Relaxed structures: TiCo5

Films of TiCo5 with (100) faces were cut to different thicknesses. Each has the bulk's composition, and bare surfaces. The in-plane lattice was held at the bulk's, and all atoms relaxed.

TiCo5 (Cmmm), spin-polarized, relaxed in PBEsol:
{"group": "Cmmm", "cell": {"a": 3.495, "b": 10.737, "c": 3.496}, "sites": [["Co", "2c", 0, 0.5, 0.5], ["Co", "4i", 0, 0.326, 0], ["Co", "4j", 0, 0.174, 0.5], ["Ti", "2a", 0, 0, 0]]}

The (100) surface of TiCo5 (Cmmm), 3.5 Å film, spin-polarized, relaxed in r2SCAN (doubtful):
12
Lattice="10.984 0 0 0 3.5708 0 0 0 14.7475" pbc="T T F"
Ti 5.492 0 6.135
Co 3.495 1.785 6.464
Co 7.489 1.785 6.464
Co 1.716 0 6.699
Co 9.267 0 6.699
Co 0 1.785 6.899
Co 5.492 1.785 7.849
Co 3.775 0 8.049
Co 7.208 0 8.049
Co 1.997 1.785 8.284
Co 8.987 1.785 8.284
Ti 0 0 8.613

The (100) surface of TiCo5 (Cmmm), 3.5 Å film, spin-polarized, relaxed in PBEsol (doubtful):
12
Lattice="10.7369 0 0 0 3.4956 0 0 0 14.7475" pbc="T T F"
Ti 5.368 0 6.086
Co 3.374 1.748 6.456
Co 7.363 1.748 6.456
Co 1.656 0 6.825
Co 9.081 0 6.825
Co 0 1.748 7.074
Co 5.368 1.748 7.674
Co 3.713 0 7.922
Co 7.024 0 7.922
Co 1.994 1.748 8.292
Co 8.743 1.748 8.292
Ti 0 0 8.661

The (100) surface of TiCo5 (Cmmm), 5.2 Å film, spin-polarized, relaxed in r2SCAN (doubtful):
18
Lattice="10.984 0 0 0 3.5708 0 0 0 16.495" pbc="T T F"
Co 0 1.785 6.401
Co 1.86 0 6.49
Ti 5.492 0 6.488
Co 9.124 0 6.49
Co 3.564 1.785 6.647
Co 7.42 1.785 6.647
Ti 0 0 8.248
Co 3.59 0 8.248
Co 7.394 0 8.248
Co 1.771 1.785 8.248
Co 5.492 1.785 8.248
Co 9.213 1.785 8.248
Co 3.564 1.785 9.848
Co 7.42 1.785 9.848
Co 1.86 0 10.005
Ti 5.492 0 10.007
Co 9.124 0 10.005
Co 0 1.785 10.094

The (100) surface of TiCo5 (Cmmm), 5.2 Å film, spin-polarized, relaxed in PBEsol (doubtful):
18
Lattice="10.7369 0 0 0 3.4956 0 0 0 16.495" pbc="T T F"
Ti 5.368 0 6.441
Co 1.853 0 6.522
Co 8.883 0 6.522
Co 0 1.748 6.483
Co 3.53 1.748 6.63
Co 7.207 1.748 6.63
Ti 0 0 8.248
Co 3.54 0 8.248
Co 7.197 0 8.248
Co 1.818 1.748 8.248
Co 5.368 1.748 8.248
Co 8.919 1.748 8.248
Co 3.53 1.748 9.865
Co 7.207 1.748 9.865
Co 1.853 0 9.973
Co 8.883 0 9.973
Co 0 1.748 10.012
Ti 5.368 0 10.054

The (100) surface of TiCo5 (Cmmm), 7.0 Å film, spin-polarized, relaxed in r2SCAN (doubtful):
24
Lattice="10.984 0 0 0 3.5708 0 0 0 18.2426" pbc="T T F"
Ti 5.492 0 6.411
Co 1.797 0 6.536
Co 9.187 0 6.536
Co 0 1.785 6.527
Co 3.517 1.785 6.593
Co 7.467 1.785 6.593
Co 5.492 1.785 8.083
Co 3.57 0 8.196
Co 7.414 0 8.196
Co 1.837 1.785 8.292
Co 9.147 1.785 8.292
Ti 0 0 8.374
Ti 5.492 0 9.868
Co 1.922 0 10.046
Co 9.062 0 10.046
Co 3.655 1.785 9.951
Co 7.329 1.785 9.951
Co 0 1.785 10.16
Co 1.975 1.785 11.65
Co 9.009 1.785 11.65
Co 3.695 0 11.707
Co 7.289 0 11.707
Co 5.492 1.785 11.715
Ti 0 0 11.831

The (100) surface of TiCo5 (Cmmm), 7.0 Å film, spin-polarized, relaxed in PBEsol (doubtful):
24
Lattice="10.7369 0 0 0 3.4956 0 0 0 18.2426" pbc="T T F"
Ti 5.368 0 6.427
Co 0 1.748 6.536
Co 1.756 0 6.574
Co 8.981 0 6.574
Co 3.435 1.748 6.594
Co 7.302 1.748 6.594
Co 5.368 1.748 8.074
Co 3.502 0 8.181
Co 7.235 0 8.181
Co 1.814 1.748 8.289
Co 8.923 1.748 8.289
Ti 0 0 8.37
Ti 5.368 0 9.873
Co 3.554 1.748 9.954
Co 7.183 1.748 9.954
Co 1.867 0 10.061
Co 8.87 0 10.061
Co 0 1.748 10.169
Co 1.934 1.748 11.649
Co 8.803 1.748 11.649
Co 3.613 0 11.668
Co 7.124 0 11.668
Co 5.368 1.748 11.707
Ti 0 0 11.815
